Crystal record: Dy2Fe14Al3 (R-3m)

The starting structure is Materials Project mp-1106052.

Method
VASP relaxed the atoms and the lattice in PBE, with PBE PAW potentials (Al, Fe_pv, Dy_3), a 520 eV cutoff, Gaussian smearing of 0.1 eV and 4×4×4 k-points along the computed cell's own vectors. The spins are collinear and spin–orbit coupling is left out, so no moment has an orbital part. An atom's moment is the part within a sphere round it, so the atoms' moments needn't add up to the cell's. In a test, such moments on V to Ni lay typically 0.2 to 0.4 μB from measured ordered moments. In a test, a search of spin orders like the one below ended with antiparallel spins for three in four known antiferromagnets, and with parallel ones for seven in eight ferromagnets.

Computing times, on virtual CPUs of a shared Intel Xeon server
Method | k-points | Work | Runs | Total CPU time
PBE (VASP) | 4×4×4 | 1 cell of 19 atoms, relaxed | 6 | 7 h
A total includes any relaxation, mostly from another method's geometry, and further runs for band edges, spin states, other properties or references, whose cells and meshes can differ.

The 4f electrons of Dy are frozen in the core, as in Dy³⁺, so no computed moment includes theirs. By Hund's rules the free ion has 10 μB, from spin and orbit together, and a crystal's field can lower that. The PBE formation energy is against the pure elements, each relaxed by the same method, and has no fitted corrections. In a test on known compounds, such values lay typically 0.05 eV per atom from measured enthalpies, and over 0.18 in one case of ten. It doesn't show whether the crystal is stable against other compounds.

Structure
The crystal is trigonal, R-3m (No. 166, hexagonal axes), with a = 8.438 Å, c = 12.618 Å. These and the sites are of the conventional cell, and the computed one has 19 atoms.

Element | Site | Position | Spin moment in PBE, without the 4f electrons of Dy (μB)
Al | 9d | 0, 1/2, 1/2 | −0.08
Fe | 18f | 0, 0.2961, 0 | 2.20
Fe | 18h | 0.0054, 0.5027, 0.1604 | 1.97
Fe | 6c | 0, 0, 0.0915 | 2.33
Dy | 6c | 0, 0, 0.3409 | −0.37

Results
Net spin moment of the 19-atom cell, without the 4f electrons of Dy: PBE gives 27.74 μB
Formation energy: PBE gives −0.113 eV/atom
Volume: PBE gives 13.65 Å³ per atom

In PBE the state given has antiparallel spins that don't cancel, and no gap or one of under 0.1 eV. Its spins started with sizes of 3 μB on Fe. The crystal was first relaxed from a start with parallel spins, and two other patterns of signs were then tried at that geometry. The first state is the one given. The nearest other had antiparallel spins that cancel, and lay 179 meV per atom of Fe above it. An order that wasn't tried may lie lower. The relaxation kept the symmetry of the atoms and their starting spins. Any distortions of under 0.02 Å were then averaged out.